La5NO2Se2S2 (C2/m)

La5NO2Se2S2 was built from La5NO2S4 (C2/m) by replacing 50% of the S by Se in an ordered pattern.

How was it computed?
The geometry is from r2SCAN (VASP, 520 eV cutoff) under symmetry constraints. Single-point runs followed with the hybrid HSE06 (VASP).

Computing times, on virtual CPUs of a shared Intel Xeon server
Method | k-points | One run
r2SCAN (VASP) | 6×6×2 | 17 min on 16 CPUs
M05 (VASP) | 3×3×1 | 19 min on 16 CPUs
HSE06 (VASP) | 3×3×1 | 11 min on 16 CPUs
One run is the wall time to compute the 24-atom cell from scratch, at fixed geometry with those k-points, plus any analysis of its bands, orbitals and charges, which differs between methods.

The formation energy's elemental references include the S8 molecule.

Where are the atoms?
data_La5NO2Se2S2
_symmetry_space_group_name_H-M 'C2/m'
_symmetry_Int_Tables_number 12
_cell_length_a 16.139
_cell_length_b 4.128
_cell_length_c 16.845
_cell_angle_alpha 90
_cell_angle_beta 101.13
_cell_angle_gamma 90
loop_
_atom_site_label
_atom_site_fract_x
_atom_site_fract_y
_atom_site_fract_z
N1 0.0708 0 0.4501
O1 0.1339 0 0.0982
O2 0.4956 0 0.0856
Se1 0.8197 0 0.0992
Se2 0.2834 0 0.4038
S1 0.6526 0 0.2423
S2 0.4512 0 0.2842
La1 0.0153 0 0.1675
La2 0.0755 0 0.5937
La3 0.2615 0 0.2094
La4 0.3652 0 0.5881
La5 0.6209 0 0.0272

What does the calculation predict?
Property | Method and value
Band gap (eV) | r2SCAN gives 1.71, HSE06 gives 2.28
Formation energy (eV/atom) | r2SCAN gives −2.800
Volume per atom (Å³) | r2SCAN gives 22.94
Harmonic-mean electron mass (m_e) | r2SCAN gives 1.320

In r2SCAN the gap is indirect; the valence edge is mainly N p; the conduction edge is mainly La d. M05 typically makes a semiconductor's gap 0.8 eV too wide. The hybrid M05 in the program VASP disagrees on the band gap, giving 3.31 eV.

What is known of its stability?
At 0 K, the machine-learned potential SevenNet-0 finds no imaginary vibration in a supercell of 48 atoms. Its r2SCAN energy of mixing from La5NO2S4 and La5NO2Se4 in the C2/m structure is −3 meV/atom.